Relaxed structures: Ta2VN3

In Ta2VN3, a fraction x of the V atoms was replaced by Nb. Every composition used one cell of 12 atoms with 2 of these sites, and the atoms and the lattice relaxed.

Ta4NbVN6 (P-6), relaxed in r2SCAN (VASP):
{"group": "P-6", "cell": {"a": 5.173, "c": 5.749}, "sites": [["N", "6l", 0.0583, 0.3323, 0.2542], ["Nb", "1a", 0, 0, 0], ["Ta", "1c", "1/3", "2/3", 0], ["Ta", "1d", "1/3", "2/3", 0.5], ["Ta", "2i", "2/3", "1/3", 0.2494], ["V", "1b", 0, 0, 0.5]]}

Ta4NbVN6 (P-6), relaxed in PBEsol (Quantum ESPRESSO):
{"group": "P-6", "cell": {"a": 5.14, "c": 5.708}, "sites": [["N", "6l", 0.0593, 0.3309, 0.2548], ["Nb", "1a", 0, 0, 0], ["Ta", "1c", "1/3", "2/3", 0], ["Ta", "1d", "1/3", "2/3", 0.5], ["Ta", "2i", "2/3", "1/3", 0.25], ["V", "1b", 0, 0, 0.5]]}
